Computed properties of Ba6Bi3Se2 (I4/mmm)

This crystal was modelled from Ba6Bi3O2 (I4/mmm) by replacing O by Se.

Method
The DFT code relaxed the cell in r2SCAN, with the DFT code's soft PAW datasets, plane waves to 500 eV, Gaussian smearing of 0.1 eV. A copy was also relaxed with the hybrid HSE06, PBEsol and the machine-learned potential MACE-MPA-0.

Computing times, on virtual CPUs of a shared AMD EPYC server
Method | k-points | One run
r2SCAN | 6×6×6 | 82 s on 2 CPUs
PBEsol | 6×6×6 | 83 s on 1 CPU
r2SCAN+rVV10 | 6×6×6 | 55 s on 2 CPUs
HSE06 | 6×6×6 | 54 s on 16 CPUs
MACE-MPA-0 | n/a | under 1 s on 1 CPU
One run is the wall time to compute the 11-atom cell from scratch, at fixed geometry with those k-points, plus any analysis of its bands, orbitals and charges, which differs between methods.

A machine-learned potential finds that this structure, once disturbed, distorts and gains at least 49 meV per atom. HSE06 tends to make a metal's bands too wide and its moments too large, so a GGA is often nearer to measurement. The density of states is a broadened average over interpolated bands, and can be 20% or more from the value at the Fermi level itself.

Structure
The crystal is tetragonal, I4/mmm (No. 139), with a = 6.131 Å, c = 27.395 Å. Its sites are Se 4e (0, 0, 0.4064); Ba 4e (0, 0, 0.2937), 8g (0, 1/2, 0.0806); Bi 2a (0, 0, 0), 4e (0, 0, 0.1661).

Stability
At 0 K, r2SCAN finds a vibration that is very soft or unstable.

Properties
Formation energy (eV/atom): r2SCAN gives −1.402, HSE06 gives −1.329, PBEsol gives −1.160, MACE-MPA-0 gives −1.187
Volume per atom (Å³): r2SCAN gives 46.80, HSE06 gives 46.55, PBEsol gives 44.66, MACE-MPA-0 gives 48.33
Density of states within 0.4 eV of E_F (states/eV per atom): r2SCAN gives 0.33, HSE06 gives 0.26, PBEsol gives 0.32
Highest phonon at Γ (cm⁻¹): PBEsol gives 175, MACE-MPA-0 gives 169

It has no band gap in r2SCAN, and the states at the Fermi level are mainly Bi p. It has none in HSE06 either.